Relaxed structures: TaNbSi2

Hydrostatic pressure was applied to TaNbSi2. The atoms and the lattice relaxed at each pressure.

TaNbSi2 (R-3m), at 4 GPa, relaxed in r2SCAN (VASP):
{"group": "R-3m", "cell": {"a": 3.604, "c": 17.62}, "sites": [["Nb", "3a", 0, 0, 0], ["Si", "6c", 0, 0, 0.2498], ["Ta", "3b", 0, 0, 0.5]]}

TaNbSi2 (R-3m), at 4 GPa, relaxed in PBEsol (GPAW):
{"group": "R-3m", "cell": {"a": 3.586, "c": 17.5}, "sites": [["Nb", "3a", 0, 0, 0], ["Si", "6c", 0, 0, 0.2501], ["Ta", "3b", 0, 0, 0.5]]}

TaNbSi2 (R-3m), at 8 GPa, relaxed in r2SCAN (VASP):
{"group": "R-3m", "cell": {"a": 3.578, "c": 17.489}, "sites": [["Nb", "3a", 0, 0, 0], ["Si", "6c", 0, 0, 0.2498], ["Ta", "3b", 0, 0, 0.5]]}

TaNbSi2 (R-3m), at 8 GPa, relaxed in PBEsol (GPAW):
{"group": "R-3m", "cell": {"a": 3.561, "c": 17.374}, "sites": [["Nb", "3a", 0, 0, 0], ["Si", "6c", 0, 0, 0.2501], ["Ta", "3b", 0, 0, 0.5]]}

TaNbSi2 (R-3m), at 12 GPa, relaxed in r2SCAN (VASP):
{"group": "R-3m", "cell": {"a": 3.555, "c": 17.363}, "sites": [["Nb", "3a", 0, 0, 0], ["Si", "6c", 0, 0, 0.2499], ["Ta", "3b", 0, 0, 0.5]]}

TaNbSi2 (R-3m), at 12 GPa, relaxed in PBEsol (GPAW):
{"group": "R-3m", "cell": {"a": 3.539, "c": 17.254}, "sites": [["Nb", "3a", 0, 0, 0], ["Si", "6c", 0, 0, 0.2502], ["Ta", "3b", 0, 0, 0.5]]}
